Relaxed structures: InGaO3

The amount of Ge in InGaO3 was varied, by putting it in place of one Ga atom in cells of 30 and 20 atoms. In each cell the atoms and the lattice relaxed.

InGaO3 (P63/mmc), relaxed in WC (Quantum ESPRESSO):
{"group": "P6_3/mmc", "cell": {"a": 3.328, "c": 12.051}, "sites": [["Ga", "2d", "1/3", "2/3", 0.75], ["In", "2a", 0, 0, 0], ["O", "2b", 0, 0, 0.25], ["O", "4f", "1/3", "2/3", 0.5869]]}

Ge substituting for Ga in InGaO3 (P63/mmc), 16.7% Ge, relaxed in PBE (VASP):
{"group": "P-62m", "cell": {"a": 5.869, "c": 12.214}, "sites": [["Ga", "2d", "1/3", "2/3", 0.5], ["Ga", "3f", 0, 0.3327, 0], ["Ge", "1b", 0, 0, 0.5], ["In", "6i", 0, 0.6652, 0.249], ["O", "2e", 0, 0, 0.3413], ["O", "3f", 0, 0.6657, 0], ["O", "3g", 0, 0.6805, 0.5], ["O", "4h", "1/3", "2/3", 0.3392], ["O", "6i", 0, 0.3313, 0.1641]]}

Ge substituting for Ga in InGaO3 (P63/mmc), 16.7% Ge, relaxed in r2SCAN (VASP):
{"group": "P-62m", "cell": {"a": 5.8, "c": 12.061}, "sites": [["Ga", "2d", "1/3", "2/3", 0.5], ["Ga", "3f", 0, 0.3326, 0], ["Ge", "1b", 0, 0, 0.5], ["In", "6i", 0, 0.665, 0.2487], ["O", "2e", 0, 0, 0.3414], ["O", "3f", 0, 0.6657, 0], ["O", "3g", 0, 0.6788, 0.5], ["O", "4h", "1/3", "2/3", 0.3389], ["O", "6i", 0, 0.3311, 0.1636]]}

Ge substituting for Ga in InGaO3 (P63/mmc), 25% Ge, relaxed in PBE (VASP):
20
Lattice="3.3947 0 0 -1.6973 2.9399 0 0 0 24.4872" pbc="T T T"
O 1.697 0.98 1.061
Ga 1.697 0.98 3.021
O 0 0 3.099
O 1.697 0.98 5.056
In 0 0 6.044
O 0 1.96 7.19
O 0 0 9.183
Ge 0 1.96 9.183
O 0 1.96 11.176
In 0 0 12.321
O 1.697 0.98 13.309
O 0 0 15.266
Ga 1.697 0.98 15.344
O 1.697 0.98 17.304
In 0 0 18.391
O 0 1.96 19.43
O 0 0 21.426
Ga 0 1.96 21.426
O 0 1.96 23.423
In 0 0 24.461

Ge substituting for Ga in InGaO3 (P63/mmc), 25% Ge, relaxed in WC (Quantum ESPRESSO):
20
Lattice="3.3532 0 0 -1.6766 2.904 0 0 0 24.1371" pbc="T T T"
O 1.677 0.968 1.04
Ga 1.677 0.968 2.98
O 0 0 3.055
O 1.677 0.968 4.985
In 0 0 5.957
O 0 1.936 7.08
O 0 0 9.051
Ge 0 1.936 9.051
O 0 1.936 11.022
In 0 0 12.146
O 1.677 0.968 13.118
O 0 0 15.048
Ga 1.677 0.968 15.123
O 1.677 0.968 17.063
In 0 0 18.129
O 0 1.936 19.15
O 0 0 21.12
Ga 0 1.936 21.12
O 0 1.936 23.09
In 0 0 24.111
